Relaxed structures: YCu2Zn3

In YCu2Zn3, one Y atom in 6 was replaced by Sc, Ti or Gd. All runs used one cell of 36 atoms, in which the atoms and the lattice relaxed.

YCu2Zn3 (P6/mmm), relaxed in PBEsol:
{"group": "P6/mmm", "cell": {"a": 5.077, "c": 4.121}, "sites": [["Cu", "2c", "1/3", "2/3", 0], ["Y", "1a", 0, 0, 0], ["Zn", "3g", 0, 0.5, 0.5]]}

Sc substituting for Y in YCu2Zn3 (P6/mmm), 1 in 6, relaxed in PBEsol:
{"group": "P6/mmm", "cell": {"a": 8.758, "c": 8.234}, "sites": [["Cu", "6j", 0, 0.3237, 0], ["Cu", "6k", 0, 0.3346, 0.5], ["Sc", "1a", 0, 0, 0], ["Y", "1b", 0, 0, 0.5], ["Y", "2c", "1/3", "2/3", 0], ["Y", "2d", "1/3", "2/3", 0.5], ["Zn", "6i", 0, 0.5, 0.2465], ["Zn", "12o", 0.1662, 0.3324, 0.2507]]}

Sc substituting for Y in YCu2Zn3 (P6/mmm), 1 in 6, relaxed in r2SCAN:
{"group": "P6/mmm", "cell": {"a": 8.818, "c": 8.277}, "sites": [["Cu", "6j", 0, 0.3234, 0], ["Cu", "6k", 0, 0.3343, 0.5], ["Sc", "1a", 0, 0, 0], ["Y", "1b", 0, 0, 0.5], ["Y", "2c", "1/3", "2/3", 0], ["Y", "2d", "1/3", "2/3", 0.5], ["Zn", "6i", 0, 0.5, 0.2467], ["Zn", "12o", 0.1661, 0.3323, 0.2505]]}

Sc substituting for Y in YCu2Zn3 (P6/mmm), 1 in 6, relaxed in HSE06:
{"group": "P6/mmm", "cell": {"a": 8.925, "c": 8.394}, "sites": [["Cu", "6j", 0, 0.3238, 0], ["Cu", "6k", 0, 0.334, 0.5], ["Sc", "1a", 0, 0, 0], ["Y", "1b", 0, 0, 0.5], ["Y", "2c", "1/3", "2/3", 0], ["Y", "2d", "1/3", "2/3", 0.5], ["Zn", "6i", 0, 0.5, 0.247], ["Zn", "12o", 0.1662, 0.3324, 0.2504]]}

Ti substituting for Y in YCu2Zn3 (P6/mmm), 1 in 6, relaxed in PBEsol:
{"group": "P6/mmm", "cell": {"a": 8.72, "c": 8.238}, "sites": [["Cu", "6j", 0, 0.3153, 0], ["Cu", "6k", 0, 0.3359, 0.5], ["Ti", "1a", 0, 0, 0], ["Y", "1b", 0, 0, 0.5], ["Y", "2c", "1/3", "2/3", 0], ["Y", "2d", "1/3", "2/3", 0.5], ["Zn", "6i", 0, 0.5, 0.2438], ["Zn", "12o", 0.1655, 0.331, 0.2516]]}

Ti substituting for Y in YCu2Zn3 (P6/mmm), 1 in 6, relaxed in r2SCAN:
{"group": "P6/mmm", "cell": {"a": 8.779, "c": 8.28}, "sites": [["Cu", "6j", 0, 0.3147, 0], ["Cu", "6k", 0, 0.3354, 0.5], ["Ti", "1a", 0, 0, 0], ["Y", "1b", 0, 0, 0.5], ["Y", "2c", "1/3", "2/3", 0], ["Y", "2d", "1/3", "2/3", 0.5], ["Zn", "6i", 0, 0.5, 0.2443], ["Zn", "12o", 0.1654, 0.3309, 0.2514]]}

Ti substituting for Y in YCu2Zn3 (P6/mmm), 1 in 6, relaxed in HSE06:
{"group": "P6/mmm", "cell": {"a": 8.879, "c": 8.397}, "sites": [["Cu", "6j", 0, 0.3151, 0], ["Cu", "6k", 0, 0.3351, 0.5], ["Ti", "1a", 0, 0, 0], ["Y", "1b", 0, 0, 0.5], ["Y", "2c", "1/3", "2/3", 0], ["Y", "2d", "1/3", "2/3", 0.5], ["Zn", "6i", 0, 0.5, 0.2449], ["Zn", "12o", 0.1651, 0.3301, 0.2511]]}

Gd substituting for Y in YCu2Zn3 (P6/mmm), 1 in 6, spin-polarized, relaxed in PBEsol:
{"group": "P6/mmm", "cell": {"a": 8.8, "c": 8.244}, "sites": [["Cu", "6j", 0, 0.3341, 0], ["Cu", "6k", 0, 0.3332, 0.5], ["Gd", "1a", 0, 0, 0], ["Y", "1b", 0, 0, 0.5], ["Y", "2c", "1/3", "2/3", 0], ["Y", "2d", "1/3", "2/3", 0.5], ["Zn", "6i", 0, 0.5, 0.2502], ["Zn", "12o", 0.1669, 0.3338, 0.2501]]}

Gd substituting for Y in YCu2Zn3 (P6/mmm), 1 in 6, spin-polarized, relaxed in r2SCAN:
{"group": "P6/mmm", "cell": {"a": 8.864, "c": 8.288}, "sites": [["Cu", "6j", 0, 0.3345, 0], ["Cu", "6k", 0, 0.3331, 0.5], ["Gd", "1a", 0, 0, 0], ["Y", "1b", 0, 0, 0.5], ["Y", "2c", "1/3", "2/3", 0], ["Y", "2d", "1/3", "2/3", 0.5], ["Zn", "6i", 0, 0.5, 0.2504], ["Zn", "12o", 0.1669, 0.3338, 0.2501]]}

Gd substituting for Y in YCu2Zn3 (P6/mmm), 1 in 6, spin-polarized, relaxed in HSE06:
{"group": "P6/mmm", "cell": {"a": 8.973, "c": 8.409}, "sites": [["Cu", "6j", 0, 0.335, 0], ["Cu", "6k", 0, 0.3331, 0.5], ["Gd", "1a", 0, 0, 0], ["Y", "1b", 0, 0, 0.5], ["Y", "2c", "1/3", "2/3", 0], ["Y", "2d", "1/3", "2/3", 0.5], ["Zn", "6i", 0, 0.5, 0.2505], ["Zn", "12o", 0.1669, 0.3338, 0.25]]}
